Monoclinic Mg2CdZnTeSO2 from first principles

Mg2CdZnTeSO2 was built from Mg2CdZnO4 (Pm; itself made from ZnO by substitution) by replacing 50% of the O by S in an ordered pattern, then replacing 50% of the S by Te in an ordered pattern.

How was it computed?
r2SCAN: meta-GGA DFT (VASP), gave the structure
HSE03: hybrid DFT (VASP), at the r2SCAN geometry

Computing times, on virtual CPUs of a shared Intel Xeon server
Method | k-points | One run
r2SCAN (VASP) | 4×7×4 | not given
r2SCAN (GPAW) | 4×7×4 | 4.8 min on 8 CPUs
revTPSS (VASP) | 4×7×4 | not given
HSE03 (VASP) | 2×4×2 | not given
One run is the wall time to compute the 8-atom cell from scratch, at fixed geometry with those k-points, plus any analysis of its bands, orbitals and charges, which differs between methods.

A machine-learned potential finds that this structure, once disturbed, distorts and gains at least 38 meV per atom. Spin-orbit coupling is left out of the properties listed below, though the crystal holds Te. The formation energy's elemental references include the S8 molecule. A review of the runs doubts the volume per atom, band gap and formation energy from revTPSS (VASP), as this method may have relaxed the cell to another structure than the given one.

Where are the atoms?
data_Mg2CdZnTeSO2
_symmetry_space_group_name_H-M 'Pm'
_symmetry_Int_Tables_number 6
_cell_length_a 6.122
_cell_length_b 3.886
_cell_length_c 6.359
_cell_angle_alpha 90
_cell_angle_beta 91
_cell_angle_gamma 90
loop_
_atom_site_label
_atom_site_fract_x
_atom_site_fract_y
_atom_site_fract_z
O1 0.8769 0.5 0.6633
Te1 0.3552 0 0.7894
S1 0.8924 0 0.1941
O2 0.3722 0.5 0.3465
Mg1 0.5703 0.5 0.5875
Mg2 0.0558 0.5 0.3996
Zn1 0.9287 0 0.8184
Cd1 0.4698 0 0.2013

What does the calculation predict?
Method | Band gap (eV) | Formation energy (eV/atom) | Volume per atom (Å³)
r2SCAN | 0.20 | −1.435 | 18.91
HSE03 | 0.46 | n/a | n/a

The r2SCAN gap is so narrow that the bands may be crossed or inverted. Local-orbital PBEsol in the program CP2K has no result, as it failed a test of convergence.

What is known of its stability?
At 0 K, PBEsol in the program VASP finds no imaginary vibration at the zone centre, though the machine-learned potential SevenNet-0 finds it unstable, with imaginary vibration at the zone centre (down to 42i cm⁻¹).